Au2NiIn (I4/mmm)

This crystal was modelled from Au2AgIn (I4/mmm) by replacing Ag by Ni.

We optimised the atoms and lattice with plane-wave PBEsol in our DFT code, keeping the symmetry. For comparison we relaxed it with the machine-learned potential PET-OMat-S.

Computing times, on virtual CPUs of a shared Intel Xeon server
Method | k-points | One run
PBEsol (our DFT code) | 13×13×13 | 62 s on 1 CPU
rMS-RPBEl (VASP) | 13×13×13 | not given
r2SCAN (our DFT code) | 13×13×13 | 2.8 min on 1 CPU
HSE06 (our DFT code) | 11×11×11 | 74 s on 8 CPUs
RPA@r2SCAN (VASP) | n/a | not given
PET-OMat-S | n/a | under 1 s on 1 CPU
PBEsol+DMFT (w2dynamics) | 14×14×14 | not given
One run is the wall time to compute the 4-atom cell from scratch, at fixed geometry with those k-points, plus any analysis of its bands, orbitals and charges, which differs between methods. The RPA's time for a cell covers about twenty starts of its program, on the primitive cell and several k-meshes, which count as one run. DMFT's k-points and times are for primitive cells, which can have fewer atoms, and one run covers its bands and all the iterations of its loop.

PBEsol: This metal's shear constants change too much with the k-mesh or smearing to give. The properties listed below are for a state with no moment on Ni. The plasma energy is the unscreened one, from the bands' slopes on the Fermi surface, which was sampled on a fine grid of its own, and not on the k-mesh. It is not the plasmon's energy, which is shifted by transitions between bands. Among metals that have been measured, Drude fits to optical data mostly come within 10% of such values for simple and noble metals. They are up to about 40% lower for transition metals and their compounds, and lower still for strongly correlated ones. The mean over directions is a root mean square. Spin-orbit coupling can matter with Au: in tests on metals with 5d elements, it lowered the plasma energy by 5% typically and 17% at most. The product ρλ of resistivity and mean free path follows from the Fermi surface alone, which was sampled on a fine grid of its own, and not on the k-mesh. It assumes one mean free path λ for all electrons, and gives neither ρ nor λ by itself. The smaller it is, the less resistivity a thin film's or wire's surfaces add. As a guide to real films it is rough: among metals that have been measured, fits to resistivity against thickness match it for some, and are larger for most, at times tenfold. The mean over directions is a harmonic one. Spin-orbit coupling can matter with Au: in tests on W and Pt, it raised ρλ by 10 to 25%.

Tetragonal, I4/mmm (No. 139), with a = 4.039 Å, c = 7.893 Å
Ni 2a (0, 0, 0)
In 2b (0, 0, 1/2)
Au 4d (0, 1/2, 1/4)

Property | PBEsol | PET-OMat-S
Formation energy (eV/atom) | −0.066 | −0.059
Volume per atom (Å³) | 16.10 | 16.91
Drude plasma energy (mean over directions), in eV | 7.08 | n/a
Resistivity times mean free path, ρλ (mean over directions), in 10⁻¹⁶ Ω m² | 7.95 | n/a

It has no band gap in PBEsol. It has none in HSE06 either. Dynamical mean-field theory (PBEsol+DMFT in w2dynamics; U = 8.5 eV and J = 0.93 eV on Ni d) describes the paramagnet at 600 K. Such results depend on U and J. The paramagnet is a Fermi liquid. It has a mass enhancement of 1.5 and no large unscreened d moment.

At 0 K, PBEsol finds an imaginary vibration in a supercell of 256 atoms, which may only come from too few k-points, though PBEsol in the program VASP finds no imaginary vibration at the zone centre. The RPA's numerical error is about 5 meV per atom in a crystal with a clear gap and 15 in one without, or at times three times that, so it doesn't resolve smaller differences. Its formation energies count from magnetic elements whose own energies can be 0.1 to 0.2 eV per atom off. In RPA@r2SCAN (VASP), at the PBEsol geometry and so with some strain energy, this crystal's formation energy from the elements is −0.065 eV/atom.